Computed properties of TiMoAgCu (P4mm)

The starting structure is that of TiCu (P4/nmm), with 1/2 of the Cu replaced by Ag and 1/2 of the Ti replaced by Mo in one ordered arrangement.

We optimised the atoms and lattice with plane-wave PBEsol in VASP, keeping the symmetry. For comparison we relaxed it with the machine-learned potential MACE-MPA-0.

Computing times, on virtual CPUs of a shared server
Method | k-points | One run
PBEsol (VASP) | 11×11×6 | 54 s on 1 CPU
r2SCAN (VASP) | 11×11×6 | 3.8 min on 1 CPU
MACE-MPA-0 | n/a | under 1 s on 1 CPU
One run is the wall time to compute the 4-atom cell from scratch, at fixed geometry with those k-points, plus any analysis of its bands, orbitals and charges, which differs between methods.

A machine-learned potential finds that this structure, once disturbed, distorts and gains at least 49 meV per atom. The density of states is a broadened average over interpolated bands, and can be 20% or more from the value at the Fermi level itself. The Fermi velocity is from interpolated bands, which at times puts it 10 to 20% too low.

Formation energy (eV/atom): PBEsol gives 0.194, MACE-MPA-0 gives 0.129
Volume per atom (Å³): PBEsol gives 14.95, MACE-MPA-0 gives 15.50
Bulk modulus (GPa): MACE-MPA-0 gives 107
Density of states at E_F (states/eV per atom): PBEsol gives 1.03
Mean Fermi velocity (10⁵ m/s): PBEsol gives 2.5

It has no band gap in PBEsol, and the states at the Fermi level are mainly Mo d and Ti d. The force field EAM has no result, as it relaxes the crystal to another structure.

At 0 K, MACE-MPA-0 finds it unstable, with imaginary vibration in a supercell of 16 atoms (down to 56i cm⁻¹). In PBEsol it is unstable against its elements.

data_TiMoAgCu
_symmetry_space_group_name_H-M 'P4mm'
_symmetry_Int_Tables_number 99
_cell_length_a 3.218
_cell_length_b 3.218
_cell_length_c 5.772
_cell_angle_alpha 90
_cell_angle_beta 90
_cell_angle_gamma 90
loop_
_atom_site_label
_atom_site_fract_x
_atom_site_fract_y
_atom_site_fract_z
Ti1 0 0 0.3743
Cu1 0.5 0.5 0.1262
Mo1 0.5 0.5 0.607
Ag1 0 0 0.8926